Ba2PtH4 (I4/mmm)

This crystal was modelled from Sr2PtH4 (I4/mmm) by replacing Sr by Ba.

The geometry is from r2SCAN (our DFT code, 500 eV cutoff) under symmetry constraints. Single-point runs followed with RPA@r2SCAN (VASP). Values from the hybrid HSE06 (our DFT code) and PBEsol (VASP) follow a separate relaxation.

Computing times, on virtual CPUs of a shared AMD EPYC server
Method | k-points | One run
r2SCAN (our DFT code) | 7×7×7 | 30 s on 1 CPU
PBEsol (VASP) | 7×7×7 | not given
r2SCAN+SOC (VASP) | 7×7×7 | not given
mBEEF (VASP) | 7×7×7 | not given
HSE06 (our DFT code) | 4×4×4 | 30 s on 1 CPU
B3PW91 (VASP) | 4×4×4 | not given
RPA@r2SCAN (VASP) | n/a | not given
One run is the wall time to compute the 7-atom cell from scratch, at fixed geometry with those k-points, plus any analysis of its bands, orbitals and charges, which differs between methods. Semilocal runs correct the energies, forces and stresses of HSE06 (our DFT code) and B3PW91 (VASP) for a coarse k-mesh, and a single run's time leaves them out. The RPA's time for a cell covers about twenty starts of its program, on the primitive cell and several k-meshes, which count as one run.

Spin-orbit coupling is left out of the properties listed below, though the crystal holds Pt. The RPA's numerical error is about 5 meV per atom in a crystal with a clear gap and 15 in one without, or at times three times that, so it doesn't resolve smaller differences. The HSE06 k-mesh is coarse, which can put its gap about 0.05 eV off.

data_Ba2PtH4
_symmetry_space_group_name_H-M 'I4/mmm'
_symmetry_Int_Tables_number 139
_cell_length_a 4.099
_cell_length_b 4.099
_cell_length_c 14.548
_cell_angle_alpha 90
_cell_angle_beta 90
_cell_angle_gamma 90
loop_
_atom_site_label
_atom_site_fract_x
_atom_site_fract_y
_atom_site_fract_z
H1 0 0.5 0.25
H2 0 0 0.1138
Ba1 0 0 0.3611
Pt1 0 0 0

Ba has 8 H at 2.61 to 2.92 Å.

Property | r2SCAN | HSE06 | PBEsol | RPA@r2SCAN
Band gap (eV) | 2.09 | 2.33 | 1.67 | n/a
Formation energy (eV/atom) | −0.697 | −0.672 | −0.606 | −0.648
Volume per atom (Å³) | 17.46 | 17.56 | 16.45 | n/a
Mean static permittivity | 14.2 | n/a | 15.0 | n/a
Bulk modulus (GPa) | n/a | n/a | 39 | n/a
Harmonic-mean electron mass (m_e) | 0.530 | 0.499 | 0.497 | n/a
Harmonic-mean hole mass (m_e) | n/a | 1.00 | 0.70 | n/a

In r2SCAN the gap is indirect; the conduction edge is mainly Ba s and Ba d.

At 0 K, r2SCAN finds no imaginary vibration at the zone centre.